Orthorhombic Sr3SiO from first principles

The starting structure is a guess, made by putting other elements into another crystal's structure, and relaxing or resizing it with learned potentials.

Method
VASP relaxed the cell in PBEsol, with PBE PAW potentials (O, Si, Sr_sv), a 520 eV cutoff, Gaussian smearing of 0.02 eV. That geometry also served for the hybrid HSE06 (Quantum ESPRESSO). A copy was also relaxed with the machine-learned potential MACE-MPA-0.

Computing times, on virtual CPUs of a shared Intel Xeon server
Method | k-points | One run
PBEsol (VASP) | 5×5×5 | not given
r2SCAN (VASP) | 5×5×5 | not given
MS1 (VASP) | 5×5×5 | not given
HSE06 (Quantum ESPRESSO) | 3×3×3 | 10 min on 16 CPUs
B1WC (VASP) | 2×2×2 | not given
MACE-MPA-0 | n/a | under 1 s on 1 CPU
One run is the wall time to compute the 10-atom cell from scratch, at fixed geometry with those k-points, plus any analysis of its bands, orbitals and charges, which differs between methods. Semilocal runs correct the energies, forces and stresses of B1WC (VASP) for a coarse k-mesh, and a single run's time leaves them out.

Structure
{"space_group": "Imma (No. 74)", "abc_angstrom": [7.05, 9.99, 7.091], "angles": [90, 90, 90], "sites": [["O", "4a", 0, 0, 0], ["Si", "4e", 0, 0.25, 0.505], ["Sr", "4e", 0, 0.25, 0.063], ["Sr", "8g", 0.25, 0.0328, 0.75]]}

Sr has 2 O at 2.52 to 2.54 and 4 Si at 3.13 to 3.96 Å.

Stability
At 0 K, PBEsol finds no imaginary vibration at the zone centre, though r2SCAN in the program VASP finds it unstable against strain.

Properties
Property | Method and value
Band gap (eV) | PBEsol gives 0.07, HSE06 gives 0.56
Formation energy (eV/atom) | PBEsol gives −1.387, MACE-MPA-0 gives −1.376
Volume per atom (Å³) | PBEsol gives 24.97, MACE-MPA-0 gives 25.58
Bulk modulus (GPa) | PBEsol gives 51, MACE-MPA-0 gives 50

The PBEsol gap is so narrow that the bands may be crossed or inverted.

Experiment
A sample of this composition has been made, with a cell that fits Pnma (Ohashi et al., 2020).